Relaxed structures: Nb2F5

One point defect at a time was put into Nb2F5: Nb vacancy; Nb interstitial. The perfect cell has 42 atoms. Its lattice was held, and the atoms relaxed.

Nb2F5 (Im-3m), relaxed in r2SCAN:
{"group": "Im-3m", "cell": {"a": 8.202}, "sites": [["F", "6b", 0, 0, 0.5], ["F", "24h", 0, 0.2514, 0.2514], ["Nb", "12e", 0, 0, 0.2404]]}

Nb2F5 (Im-3m), relaxed in PBEsol:
{"group": "Im-3m", "cell": {"a": 8.204}, "sites": [["F", "6b", 0, 0, 0.5], ["F", "24h", 0, 0.2502, 0.2502], ["Nb", "12e", 0, 0, 0.2396]]}

A neutral Nb vacancy in Nb2F5 (Im-3m), 42-atom cell, relaxed in r2SCAN:
{"group": "P4mm", "cell": {"a": 8.202, "c": 8.202}, "sites": [["F", "1a", 0, 0, 0.5321], ["F", "1b", 0.5, 0.5, 0.9946], ["F", "2c", 0, 0.5, 0.5015], ["F", "2c", 0, 0.5, 0.9769], ["F", "4d", 0.25, 0.25, 0.4993], ["F", "4d", 0.2507, 0.2507, 0.0053], ["F", "4e", 0, 0.2488, 0.7596], ["F", "4e", 0, 0.2623, 0.2419], ["F", "4f", 0.2493, 0.5, 0.2439], ["F", "4f", 0.2499, 0.5, 0.746], ["Nb", "1a", 0, 0, 0.765], ["Nb", "1b", 0.5, 0.5, 0.2545], ["Nb", "1b", 0.5, 0.5, 0.7351], ["Nb", "4e", 0, 0.2449, 0.0147], ["Nb", "4f", 0.2583, 0.5, 0.4949]]}

A neutral Nb vacancy in Nb2F5 (Im-3m), 42-atom cell, relaxed in PBEsol:
{"group": "P4mm", "cell": {"a": 8.204, "c": 8.204}, "sites": [["F", "1a", 0, 0, 0.5355], ["F", "1b", 0.5, 0.5, 0.9945], ["F", "2c", 0, 0.5, 0.5003], ["F", "2c", 0, 0.5, 0.9764], ["F", "4d", 0.2496, 0.2496, 0.0053], ["F", "4d", 0.251, 0.251, 0.4984], ["F", "4e", 0, 0.248, 0.7611], ["F", "4e", 0, 0.2591, 0.2411], ["F", "4f", 0.2503, 0.5, 0.2449], ["F", "4f", 0.2509, 0.5, 0.7447], ["Nb", "1a", 0, 0, 0.7679], ["Nb", "1b", 0.5, 0.5, 0.2553], ["Nb", "1b", 0.5, 0.5, 0.7341], ["Nb", "4e", 0, 0.2446, 0.0147], ["Nb", "4f", 0.2592, 0.5, 0.4948]]}

A neutral Nb interstitial in Nb2F5 (Im-3m), 42-atom cell, relaxed in r2SCAN:
{"group": "R-3m", "cell": {"a": 11.6, "c": 14.207}, "sites": [["F", "18h", 0.0043, 0.5021, 0.2518], ["F", "18h", 0.0832, 0.1664, 0.4124], ["F", "18h", 0.0959, 0.1917, 0.9218], ["F", "36i", 0.0001, 0.2514, 0.754], ["Nb", "3a", 0, 0, 0], ["Nb", "18h", 0.0797, 0.1593, 0.6755], ["Nb", "18h", 0.0819, 0.1637, 0.1639]]}

A neutral Nb interstitial in Nb2F5 (Im-3m), 42-atom cell, relaxed in PBEsol:
{"group": "R-3m", "cell": {"a": 11.603, "c": 14.211}, "sites": [["F", "18h", 0.0045, 0.5022, 0.253], ["F", "18h", 0.0829, 0.1658, 0.4102], ["F", "18h", 0.0951, 0.1901, 0.9225], ["F", "36i", 0.0001, 0.2502, 0.7555], ["Nb", "3a", 0, 0, 0], ["Nb", "18h", 0.0793, 0.1586, 0.6772], ["Nb", "18h", 0.0817, 0.1634, 0.1627]]}
